Relaxed structures: Pa

In pure Pa, one Pa atom in 27 was replaced by La, Hf or Ta. All runs used one cell of 27 atoms, in which the atoms and the lattice relaxed.

Pa (Fm-3m), relaxed in r2SCAN:
{"group": "Fm-3m", "cell": {"a": 4.651}, "sites": [["Pa", "4a", 0, 0, 0]]}

Pa (Fm-3m), relaxed in PBEsol:
{"group": "Fm-3m", "cell": {"a": 4.579}, "sites": [["Pa", "4a", 0, 0, 0]]}

La substituting for Pa in Pa (Fm-3m), 1 in 27, relaxed in r2SCAN:
{"group": "Fm-3m", "cell": {"a": 13.979}, "sites": [["La", "4a", 0, 0, 0], ["Pa", "24e", 0, 0, 0.3328], ["Pa", "32f", 0.1666, 0.1666, 0.3334], ["Pa", "48h", 0, 0.1672, 0.1672]]}

La substituting for Pa in Pa (Fm-3m), 1 in 27, relaxed in PBEsol:
{"group": "Fm-3m", "cell": {"a": 13.765}, "sites": [["La", "4a", 0, 0, 0], ["Pa", "24e", 0, 0, 0.3328], ["Pa", "32f", 0.1666, 0.1666, 0.3334], ["Pa", "48h", 0, 0.1671, 0.1671]]}

Hf substituting for Pa in Pa (Fm-3m), 1 in 27, relaxed in r2SCAN:
{"group": "Fm-3m", "cell": {"a": 13.932}, "sites": [["Hf", "4a", 0, 0, 0], ["Pa", "24e", 0, 0, 0.3331], ["Pa", "32f", 0.1666, 0.1666, 0.3334], ["Pa", "48h", 0, 0.1656, 0.1656]]}

Hf substituting for Pa in Pa (Fm-3m), 1 in 27, relaxed in PBEsol:
{"group": "Fm-3m", "cell": {"a": 13.718}, "sites": [["Hf", "4a", 0, 0, 0], ["Pa", "24e", 0, 0, 0.3331], ["Pa", "32f", 0.1666, 0.1666, 0.3334], ["Pa", "48h", 0, 0.1659, 0.1659]]}

Ta substituting for Pa in Pa (Fm-3m), 1 in 27, relaxed in r2SCAN:
{"group": "Fm-3m", "cell": {"a": 13.907}, "sites": [["Pa", "24e", 0, 0, 0.3331], ["Pa", "32f", 0.1667, 0.1667, 0.3333], ["Pa", "48h", 0, 0.1646, 0.1646], ["Ta", "4a", 0, 0, 0]]}

Ta substituting for Pa in Pa (Fm-3m), 1 in 27, relaxed in PBEsol:
{"group": "Fm-3m", "cell": {"a": 13.694}, "sites": [["Pa", "24e", 0, 0, 0.3333], ["Pa", "32f", 0.1666, 0.1666, 0.3334], ["Pa", "48h", 0, 0.1649, 0.1649], ["Ta", "4a", 0, 0, 0]]}
